Crystal record: Sr4Ir4TlCdSi2 (I4mm)

Sr4Ir4TlCdSi2 was built from Sr2Ir2InSi (P4mm) by replacing 50% of the In by Cd in an ordered pattern, then replacing In by Tl.

r2SCAN: meta-GGA DFT, gave the structure
HSE06: hybrid DFT, relaxed for itself
PBEsol: plane-wave DFT, relaxed for itself
PET-OMat-S: machine-learned potential, relaxed for itself

Computing times, on virtual CPUs of a shared Intel Xeon server
Method | k-points | One run
r2SCAN | 6×6×6 | 3.1 min on 2 CPUs
PBEsol | 6×6×6 | 2.1 min on 1 CPU
r2SCAN+SOC | 6×6×6 | 3.1 min on 4 CPUs
HSE06 | 6×6×6 | 3.1 min on 12 CPUs
PET-OMat-S | n/a | under 1 s on 1 CPU
One run is the wall time to compute the 12-atom cell from scratch, at fixed geometry with those k-points, plus any analysis of its bands, orbitals and charges, which differs between methods.

HSE06 tends to make a metal's bands too wide and its moments too large, so a GGA is often nearer to measurement. The density of states is a broadened average over interpolated bands, and can be 20% or more from the value at the Fermi level itself.

The crystal is tetragonal (I4mm). Its primitive cell in POSCAR format:
Sr4Ir4TlCdSi2
1.0
-4.362 4.362 0
-4.362 -4.362 0
4.362 0 7.6984
Si Sr Cd Tl Ir
2 4 1 1 4
Direct
0.4151 0.9151 0.8301
0.9151 0.4151 0.8301
0.9975 0.9975 0.995
0.4998 0.4998 0.9995
0.1904 0.6904 0.3807
0.6904 0.1904 0.3807
0.2376 0.2376 0.4752
0.7406 0.7406 0.4813
0.1043 0.1043 0.7035
0.5992 0.5992 0.7035
0.5992 0.1043 0.7035
0.1043 0.5992 0.7035

Formation energy (eV/atom): r2SCAN gives −0.512, HSE06 gives −0.508, PBEsol gives −0.437, PET-OMat-S gives −0.432
Volume per atom (Å³): r2SCAN gives 24.41, HSE06 gives 24.52, PBEsol gives 23.67, PET-OMat-S gives 24.71
Bulk modulus (GPa): PBEsol gives 52, PET-OMat-S gives 47
Density of states within 0.4 eV of E_F (states/eV per atom): r2SCAN gives 0.38, HSE06 gives 0.33, PBEsol gives 0.42
Shear modulus (GPa): PBEsol gives 35, PET-OMat-S gives 31
Debye temperature from elasticity (K): PBEsol gives 228, PET-OMat-S gives 219

It has no band gap in r2SCAN. It has none in HSE06 either.

At 0 K, r2SCAN finds no imaginary vibration at the zone centre.